Relaxed structures: K5Cl3Br2

Shear strain was applied to K5Cl3Br2 between [0001] and [11-20]. The strain is the decrease of the right angle between them, in hundredths of a radian. Indices refer to the conventional cell of the ordered crystal (R-3m). On the cubic axes of the simpler crystal in which Cl and Br aren't told apart, [0001] is of the type <111> and [11-20] is of the type <110>. Only the atoms relaxed in the strained cells.

K5Cl3Br2 (R-3m), +1.2% shear strain between [0001] and [11-20], relaxed in PBEsol (VASP):
{"group": "P-1", "cell": {"a": 4.501, "b": 4.501, "c": 18.572, "alpha": 83.38, "beta": 89.66, "gamma": 60.0}, "sites": [["Br", "2i", 0.0994, 0.8012, 0.298], ["Cl", "1f", 0.5, 0, 0.5], ["Cl", "2i", 0.3013, 0.3974, 0.9039], ["K", "1a", 0, 0, 0], ["K", "2i", 0.1989, 0.6024, 0.5962], ["K", "2i", 0.3977, 0.2049, 0.1922]]}

K5Cl3Br2 (R-3m), +2.4% shear strain between [0001] and [11-20], relaxed in PBEsol (VASP):
{"group": "P-1", "cell": {"a": 4.501, "b": 4.501, "c": 18.546, "alpha": 83.72, "beta": 89.32, "gamma": 60.0}, "sites": [["Br", "2i", 0.0994, 0.8012, 0.298], ["Cl", "1f", 0.5, 0, 0.5], ["Cl", "2i", 0.3012, 0.3975, 0.9039], ["K", "1a", 0, 0, 0], ["K", "2i", 0.1992, 0.6021, 0.5962], ["K", "2i", 0.3979, 0.2046, 0.1922]]}

K5Cl3Br2 (R-3m), +3.6% shear strain between [0001] and [11-20], relaxed in PBEsol (VASP):
{"group": "P-1", "cell": {"a": 4.501, "b": 4.501, "c": 18.521, "alpha": 84.05, "beta": 88.98, "gamma": 60.01}, "sites": [["Br", "2i", 0.0993, 0.8013, 0.298], ["Cl", "1f", 0.5, 0, 0.5], ["Cl", "2i", 0.3012, 0.3976, 0.9039], ["K", "1a", 0, 0, 0], ["K", "2i", 0.1994, 0.6019, 0.5962], ["K", "2i", 0.3982, 0.2044, 0.1922]]}
